Relaxed structures: CdHg3Zn2Te6

One point defect at a time was put into CdHg3Zn2Te6: Hg-on-Zn antisite (site 2 of 2); Hg interstitial. The perfect cell has 24 atoms. Its lattice was held, and the atoms relaxed.

CdHg3Zn2Te6 (P1), relaxed in PBEsol (VASP):
24
Lattice="-0.0016 -4.4871 7.3595 0.0016 -4.4871 -7.3595 11.7102 2.2435 -0.0025" pbc="T T T"
Te 2.431 -4.488 -6.343
Zn 2.55 -4.485 -3.672
Hg 10.558 -4.488 -3.661
Hg 6.435 -2.242 -3.711
Te 5.028 -4.486 -2.802
Te 9.101 -2.245 -2.814
Te 1.478 -6.729 -2.663
Te 1.478 -2.242 -2.663
Zn 1.354 -6.732 0.01
Cd 9.181 -6.731 -0.022
Hg 5.053 -4.487 0.016
Zn 1.354 -2.245 0.01
Cd 9.181 -2.244 -0.022
Hg 5.053 0 0.016
Te 6.514 -6.73 0.854
Te 10.583 -4.488 0.874
Te 6.514 -2.243 0.854
Te 10.583 -0.001 0.874
Te 2.429 -4.488 1.016
Hg 6.434 -2.242 3.649
Zn 2.548 -4.485 3.687
Hg 10.556 -4.488 3.698
Te 9.1 -2.245 4.546
Te 5.026 -4.486 4.557

A neutral Hg-on-Zn antisite (site 2 of 2) in CdHg3Zn2Te6 (P1), 24-atom cell, relaxed in PBEsol (VASP):
24
Lattice="-0.0016 -4.4871 7.3595 0.0016 -4.4871 -7.3595 11.7102 2.2435 -0.0025" pbc="T T T"
Te 2.452 -4.487 -6.489
Hg 2.564 -4.488 -3.7
Hg 10.509 -4.512 -3.654
Hg 6.496 -2.249 -3.7
Te 9.14 -2.231 -2.796
Te 5.166 -4.478 -2.705
Te 1.405 -6.825 -2.635
Te 1.416 -2.149 -2.627
Hg 5.083 0.007 -0.079
Zn 1.328 -6.727 0.01
Cd 9.173 -6.733 -0.008
Zn 1.324 -2.249 0.018
Cd 9.176 -2.241 -0.008
Hg 5.071 -4.49 0.105
Te 6.517 -6.756 0.872
Te 10.569 -4.488 0.88
Te 6.515 -2.215 0.857
Te 10.568 0 0.895
Te 2.418 -4.489 1.004
Hg 6.443 -2.234 3.64
Zn 2.538 -4.487 3.674
Hg 10.541 -4.467 3.685
Te 5.034 -4.493 4.484
Te 9.079 -2.26 4.568

A neutral Hg interstitial in CdHg3Zn2Te6 (P1), 24-atom cell, relaxed in PBEsol (VASP):
25
Lattice="-0.0016 -4.4871 7.3595 0.0016 -4.4871 -7.3595 11.7102 2.2435 -0.0025" pbc="T T T"
Te 2.442 -4.478 -6.373
Zn 2.531 -4.494 -3.725
Hg 6.435 -2.135 -3.661
Hg 10.607 -4.495 -3.567
Te 5.029 -4.511 -2.975
Te 1.518 -2.248 -2.706
Te 9.126 -2.213 -2.744
Te 1.524 -6.729 -2.646
Hg 4.865 -4.496 -0.219
Zn 1.455 -2.234 -0.057
Cd 9.17 -6.771 0.045
Zn 1.314 -6.743 0.019
Cd 9.184 -2.187 0.056
Hg 5.132 0.039 0.166
Te 6.457 -6.554 0.832
Te 6.438 -2.385 0.778
Te 10.553 -4.487 0.889
Te 10.731 0.018 0.888
Te 2.373 -4.5 1.015
Hg 7.875 0 2.279
Hg 6.44 -2.392 3.627
Zn 2.555 -4.484 3.668
Hg 10.588 -4.492 3.707
Te 9.115 -2.286 4.604
Te 4.977 -4.486 4.667
